Relaxed structures: Bi4Se3

In Bi4Se3, one Bi atom in 16 (3-fold site) was replaced by V or Au. All runs used one cell of 28 atoms, in which the atoms and the lattice relaxed.

V substituting for Bi (3-fold site) in Bi4Se3 (R-3m), 1 in 16, spin-polarized, relaxed in r2SCAN+D3(BJ):
{"group": "R3m", "cell": {"a": 8.502, "c": 39.817}, "sites": [["Bi", "3a", 0, 0, 0.2874], ["Bi", "3a", 0, 0, 0.7125], ["Bi", "3a", 0, 0, 0.8551], ["Bi", "9b", 0.0022, 0.5011, 0.1459], ["Bi", "9b", 0.0044, 0.5022, 0.2871], ["Bi", "9b", 0.0044, 0.5022, 0.7145], ["Bi", "9b", 0.0396, 0.5198, 0.8499], ["Se", "3a", 0, 0, 0.4178], ["Se", "3a", 0, 0, 0.5816], ["Se", "3a", 0, 0, 0.9999], ["Se", "9b", 0.1707, 0.3413, 0.917], ["Se", "9b", 0.1757, 0.3514, 0.3363], ["Se", "9b", 0.18, 0.36, 0.7545], ["V", "3a", 0, 0, 0.1303]]}

V substituting for Bi (3-fold site) in Bi4Se3 (R-3m), 1 in 16, spin-polarized, relaxed in rVV10 (doubtful):
{"group": "R3m", "cell": {"a": 8.73, "c": 39.357}, "sites": [["Bi", "3a", 0, 0, 0.2872], ["Bi", "3a", 0, 0, 0.7136], ["Bi", "3a", 0, 0, 0.8557], ["Bi", "9b", 0.0029, 0.5015, 0.1456], ["Bi", "9b", 0.0048, 0.5024, 0.7149], ["Bi", "9b", 0.0052, 0.5026, 0.2856], ["Bi", "9b", 0.0445, 0.5222, 0.8494], ["Se", "3a", 0, 0, 0.4187], ["Se", "3a", 0, 0, 0.5794], ["Se", "3a", 0, 0, 0.9996], ["Se", "9b", 0.1715, 0.3429, 0.9151], ["Se", "9b", 0.1759, 0.3518, 0.3367], ["Se", "9b", 0.1824, 0.3648, 0.7573], ["V", "3a", 0, 0, 0.1318]]}

Au substituting for Bi (3-fold site) in Bi4Se3 (R-3m), 1 in 16, relaxed in r2SCAN+D3(BJ):
{"group": "R3m", "cell": {"a": 8.41, "c": 42.097}, "sites": [["Au", "3a", 0, 0, 0.8388], ["Bi", "3a", 0, 0, 0.1484], ["Bi", "3a", 0, 0, 0.2874], ["Bi", "3a", 0, 0, 0.7116], ["Bi", "9b", 0.0033, 0.5016, 0.8581], ["Bi", "9b", 0.0226, 0.5113, 0.1475], ["Bi", "9b", 0.1667, 0.3334, 0.0446], ["Bi", "9b", 0.1669, 0.3338, 0.6219], ["Se", "3a", 0, 0, 0.4142], ["Se", "3a", 0, 0, 0.5856], ["Se", "3a", 0, 0, 0.9996], ["Se", "9b", 0.0023, 0.5012, 0.5851], ["Se", "9b", 0.1671, 0.3342, 0.3331], ["Se", "9b", 0.1674, 0.3348, 0.7478]]}

Au substituting for Bi (3-fold site) in Bi4Se3 (R-3m), 1 in 16, relaxed in rVV10:
{"group": "R3m", "cell": {"a": 8.641, "c": 40.862}, "sites": [["Au", "3a", 0, 0, 0.1516], ["Bi", "3a", 0, 0, 0.288], ["Bi", "3a", 0, 0, 0.7148], ["Bi", "3a", 0, 0, 0.8544], ["Bi", "9b", 0.0001, 0.5, 0.8539], ["Bi", "9b", 0.0011, 0.5006, 0.7129], ["Bi", "9b", 0.0014, 0.5007, 0.2866], ["Bi", "9b", 0.1673, 0.3346, 0.4769], ["Se", "3a", 0, 0, 0.4173], ["Se", "3a", 0, 0, 0.5799], ["Se", "3a", 0, 0, 0.9996], ["Se", "9b", 0.0007, 0.5004, 0.5827], ["Se", "9b", 0.1673, 0.3347, 0.3336], ["Se", "9b", 0.1692, 0.3384, 0.7516]]}
